Relaxed structures: Ti3Pt2NiGe3

Films of Ti3Pt2NiGe3 with (100) faces were cut to different thicknesses. Each has the bulk's composition, and bare surfaces. Indices refer to the conventional cell of the ordered crystal (I-4m2). On the cubic axes of the simpler crystal in which Ni and Pt aren't told apart, (100) is of the type {110}. The in-plane lattice was held at the bulk's, and all atoms relaxed.

The (100) surface of Ti3Pt2NiGe3 (I-4m2), 4.1 Å film, relaxed in PBE (VASP):
18
Lattice="4.1444 0 0 0 17.8343 0 0 0 15.0722" pbc="T T F"
Ge 2.072 0.711 6.036
Ge 2.072 11.353 6.059
Ni 0 12.8 6.052
Pt 0 2.11 6.397
Ti 2.072 3.481 6.787
Ti 2.072 13.777 7.122
Ge 2.072 6.147 7.158
Ti 2.072 8.954 7.266
Pt 2.072 16.463 7.415
Pt 0 7.546 7.658
Ti 0 0.037 7.807
Ge 0 15.065 7.914
Ti 0 4.86 7.95
Ti 0 12.398 8.285
Pt 2.072 11.027 8.675
Ge 0 2.436 9.013
Ni 2.072 3.883 9.02
Ge 0 9.628 9.036

The (100) surface of Ti3Pt2NiGe3 (I-4m2), 6.2 Å film, relaxed in PBE (VASP):
27
Lattice="4.1444 0 0 0 17.8343 0 0 0 17.1444" pbc="T T F"
Ge 2.072 11.76 6.323
Ge 2.072 5.901 6.442
Ti 2.072 8.995 6.442
Pt 0 7.479 6.544
Ge 2.072 0.297 6.607
Pt 0 1.668 6.628
Ti 2.072 3.244 6.553
Ni 0 13.169 6.616
Ti 2.072 14.375 6.787
Ge 0 3.207 8.572
Ni 2.072 4.5 8.572
Ti 0 5.922 8.572
Ge 0 8.933 8.572
Pt 2.072 10.328 8.572
Ti 0 11.911 8.572
Ge 0 14.705 8.572
Pt 2.072 16.303 8.572
Ti 0 17.798 8.572
Ti 2.072 14.375 10.358
Ge 2.072 0.297 10.537
Pt 0 1.668 10.516
Ni 0 13.169 10.528
Ti 2.072 3.244 10.591
Pt 0 7.479 10.601
Ge 2.072 5.901 10.703
Ti 2.072 8.995 10.702
Ge 2.072 11.76 10.821

The (100) surface of Ti3Pt2NiGe3 (I-4m2), 8.3 Å film, relaxed in PBE (VASP):
36
Lattice="4.1444 0 0 0 17.8343 0 0 0 19.2166" pbc="T T F"
Ge 2.072 11.693 6.449
Ge 2.072 0.388 6.465
Pt 0 1.768 6.526
Ti 2.072 3.327 6.581
Ge 2.072 5.967 6.592
Ti 2.072 8.949 6.647
Ni 0 13.104 6.622
Ti 2.072 14.335 6.558
Pt 0 7.456 6.737
Pt 2.072 16.292 8.261
Ti 0 17.797 8.335
Ge 0 14.728 8.438
Ge 0 3.161 8.584
Ti 0 11.902 8.634
Ni 2.072 4.51 8.673
Ti 0 5.897 8.723
Pt 2.072 10.345 8.736
Ge 0 8.887 8.786
Ge 2.072 17.804 10.431
Pt 0 1.428 10.481
Ni 0 13.427 10.544
Ti 2.072 14.814 10.494
Ti 2.072 2.985 10.582
Ge 2.072 12.078 10.633
Ge 2.072 5.811 10.779
Ti 2.072 8.88 10.882
Pt 0 7.375 10.955
Pt 2.072 16.373 12.479
Ti 0 0.032 12.57
Ni 2.072 4.187 12.595
Ti 0 12.244 12.635
Ge 0 14.884 12.625
Ti 0 5.418 12.658
Pt 2.072 10.686 12.69
Ge 0 2.776 12.767
Ge 0 9.305 12.752
